Relaxed structures: Sn2GeSi7

In Sn2GeSi7, every Sn atom was replaced by C or Pb. Each began in the structure of Sn2GeSi7, and the atoms and the lattice relaxed within its symmetry.

Sn2GeSi7 (Imm2), relaxed in r2SCAN (our DFT code):
{"group": "Imm2", "cell": {"a": 4.006, "b": 4.014, "c": 28.594}, "sites": [["Ge", "2b", 0, 0.5, 0.5458], ["Si", "2a", 0, 0, 0.2965], ["Si", "2a", 0, 0, 0.4986], ["Si", "2a", 0, 0, 0.7042], ["Si", "2b", 0, 0.5, 0.1586], ["Si", "2b", 0, 0.5, 0.342], ["Si", "2b", 0, 0.5, 0.7503], ["Si", "2b", 0, 0.5, 0.9532], ["Sn", "2a", 0, 0, 0.1031], ["Sn", "2a", 0, 0, 0.8976]]}

Sn2GeSi7 (Imm2), relaxed in PBEsol (our DFT code):
{"group": "Imm2", "cell": {"a": 3.997, "b": 4.007, "c": 28.49}, "sites": [["Ge", "2b", 0, 0.5, 0.5458], ["Si", "2a", 0, 0, 0.2965], ["Si", "2a", 0, 0, 0.4985], ["Si", "2a", 0, 0, 0.7044], ["Si", "2b", 0, 0.5, 0.1588], ["Si", "2b", 0, 0.5, 0.3418], ["Si", "2b", 0, 0.5, 0.7503], ["Si", "2b", 0, 0.5, 0.9531], ["Sn", "2a", 0, 0, 0.1033], ["Sn", "2a", 0, 0, 0.8975]]}

Sn2GeSi7 (Imm2), relaxed in rev-vdW-DF2 (CP2K):
{"group": "Imm2", "cell": {"a": 4.033, "b": 4.046, "c": 28.791}, "sites": [["Ge", "2a", 0, 0, 0.5458], ["Si", "2a", 0, 0, 0.1594], ["Si", "2a", 0, 0, 0.3414], ["Si", "2a", 0, 0, 0.7504], ["Si", "2a", 0, 0, 0.9529], ["Si", "2b", 0, 0.5, 0.2962], ["Si", "2b", 0, 0.5, 0.4981], ["Si", "2b", 0, 0.5, 0.7048], ["Sn", "2b", 0, 0.5, 0.1038], ["Sn", "2b", 0, 0.5, 0.8972]]}

C2GeSi7 (Imm2), relaxed in PBEsol (our DFT code):
{"group": "Imm2", "cell": {"a": 3.513, "b": 3.558, "c": 25.531}, "sites": [["C", "2a", 0, 0, 0.0977], ["C", "2a", 0, 0, 0.9002], ["Ge", "2b", 0, 0.5, 0.9434], ["Si", "2a", 0, 0, 0.306], ["Si", "2a", 0, 0, 0.5028], ["Si", "2a", 0, 0, 0.6934], ["Si", "2b", 0, 0.5, 0.1358], ["Si", "2b", 0, 0.5, 0.3626], ["Si", "2b", 0, 0.5, 0.559], ["Si", "2b", 0, 0.5, 0.7492]]}

C2GeSi7 (Imm2), relaxed in rev-vdW-DF2 (CP2K):
{"group": "Imm2", "cell": {"a": 3.541, "b": 3.586, "c": 25.682}, "sites": [["C", "2b", 0, 0.5, 0.098], ["C", "2b", 0, 0.5, 0.8994], ["Ge", "2a", 0, 0, 0.9439], ["Si", "2a", 0, 0, 0.1371], ["Si", "2a", 0, 0, 0.3614], ["Si", "2a", 0, 0, 0.5587], ["Si", "2a", 0, 0, 0.7492], ["Si", "2b", 0, 0.5, 0.3054], ["Si", "2b", 0, 0.5, 0.5031], ["Si", "2b", 0, 0.5, 0.6938]]}

Pb2GeSi7 (Imm2), relaxed in PBEsol (our DFT code):
{"group": "Imm2", "cell": {"a": 4.021, "b": 4.041, "c": 28.982}, "sites": [["Ge", "2b", 0, 0.5, 0.5443], ["Pb", "2a", 0, 0, 0.1042], ["Pb", "2a", 0, 0, 0.8969], ["Si", "2a", 0, 0, 0.2955], ["Si", "2a", 0, 0, 0.4983], ["Si", "2a", 0, 0, 0.7056], ["Si", "2b", 0, 0.5, 0.1614], ["Si", "2b", 0, 0.5, 0.3393], ["Si", "2b", 0, 0.5, 0.7504], ["Si", "2b", 0, 0.5, 0.9541]]}

Pb2GeSi7 (Imm2), relaxed in rev-vdW-DF2 (CP2K):
{"group": "Imm2", "cell": {"a": 4.057, "b": 4.08, "c": 29.234}, "sites": [["Ge", "2a", 0, 0, 0.5446], ["Pb", "2b", 0, 0.5, 0.1045], ["Pb", "2b", 0, 0.5, 0.8966], ["Si", "2a", 0, 0, 0.1616], ["Si", "2a", 0, 0, 0.3392], ["Si", "2a", 0, 0, 0.7505], ["Si", "2a", 0, 0, 0.9537], ["Si", "2b", 0, 0.5, 0.2954], ["Si", "2b", 0, 0.5, 0.4979], ["Si", "2b", 0, 0.5, 0.7059]]}

Pb2GeSi7 (Imm2), held on the lattice of Sn2GeSi7, relaxed in r2SCAN (our DFT code):
{"group": "Imm2", "cell": {"a": 4.007, "b": 4.015, "c": 28.578}, "sites": [["Ge", "2a", 0, 0, 0.5444], ["Pb", "2b", 0, 0.5, 0.1039], ["Pb", "2b", 0, 0.5, 0.897], ["Si", "2a", 0, 0, 0.1611], ["Si", "2a", 0, 0, 0.3396], ["Si", "2a", 0, 0, 0.7504], ["Si", "2a", 0, 0, 0.9542], ["Si", "2b", 0, 0.5, 0.2956], ["Si", "2b", 0, 0.5, 0.4984], ["Si", "2b", 0, 0.5, 0.7053]]}

Pb2GeSi7 (Imm2), held on the lattice of Sn2GeSi7, relaxed in PBEsol (our DFT code):
{"group": "Imm2", "cell": {"a": 3.998, "b": 4.008, "c": 28.47}, "sites": [["Ge", "2b", 0, 0.5, 0.5443], ["Pb", "2a", 0, 0, 0.1042], ["Pb", "2a", 0, 0, 0.8968], ["Si", "2a", 0, 0, 0.2954], ["Si", "2a", 0, 0, 0.4983], ["Si", "2a", 0, 0, 0.7057], ["Si", "2b", 0, 0.5, 0.1615], ["Si", "2b", 0, 0.5, 0.3392], ["Si", "2b", 0, 0.5, 0.7504], ["Si", "2b", 0, 0.5, 0.9542]]}

Pb2GeSi7 (Imm2), held on the lattice of Sn2GeSi7, relaxed in rev-vdW-DF2 (CP2K):
{"group": "Imm2", "cell": {"a": 4.034, "b": 4.048, "c": 28.774}, "sites": [["Ge", "2a", 0, 0, 0.5447], ["Pb", "2b", 0, 0.5, 0.1045], ["Pb", "2b", 0, 0.5, 0.8966], ["Si", "2a", 0, 0, 0.1616], ["Si", "2a", 0, 0, 0.3392], ["Si", "2a", 0, 0, 0.7505], ["Si", "2a", 0, 0, 0.9538], ["Si", "2b", 0, 0.5, 0.2953], ["Si", "2b", 0, 0.5, 0.498], ["Si", "2b", 0, 0.5, 0.7058]]}
